Tetragonal Mg5Zn2O7 from first principles

The starting structure is that of MgO (Fm-3m), with 2/7 of the Mg replaced by Zn in one ordered arrangement.

We optimised the atoms and lattice with plane-wave PBE in VASP, keeping the symmetry. For comparison we relaxed it with the machine-learned potential SevenNet-l3i5.

Computing times, on virtual CPUs of a shared server
Method | k-points | One run
PBE (VASP) | 8×8×8 | 4.7 min on 1 CPU
SevenNet-l3i5 | n/a | 1.4 s on 1 CPU
One run is the wall time to compute the 14-atom cell from scratch, at fixed geometry with those k-points, plus any analysis of its bands, orbitals and charges, which differs between methods.

The crystal is tetragonal (I4/mmm). Its primitive cell in extended XYZ format, in Å:
14
Lattice="0 0 -3.0251 0 -3.0251 0 -14.9465 1.5126 -1.5126" pbc="T T T"
O 0 -1.513 -1.513
O -2.105 0 -3.025
O -4.264 -1.513 -1.513
O -6.428 0 -3.025
O -8.518 -1.513 -1.513
O -10.682 0 -3.025
O -12.841 -1.513 -1.513
Mg -12.812 0 -3.025
Mg 0 0 0
Mg -2.134 -1.513 -1.513
Mg -6.392 -1.513 -1.513
Mg -8.555 0 -3.025
Zn -4.266 0 -3.025
Zn -10.68 -1.513 -1.513

Mg has 6 O at 2.11 to 2.14 Å; Zn has 6 O at 2.14 to 2.16 Å.

Property | PBE | SevenNet-l3i5
Band gap (eV) | 2.35 | n/a
Formation energy (eV/atom) | −2.321 | −2.304
Volume per atom (Å³) | 9.77 | 9.82
Bulk modulus (GPa) | 156 | 151
Harmonic-mean electron mass (m_e) | 0.299 | n/a
Harmonic-mean hole mass (m_e) | 0.87 | n/a
Shear modulus (GPa) | 100 | 88
Highest TO phonon at Γ (cm⁻¹) | 639 | 551

In PBE the gap is indirect; the valence edge is mainly O p and Zn d; the conduction edge is mainly Zn s and O s.

At 0 K, PBE finds no imaginary vibration at the zone centre.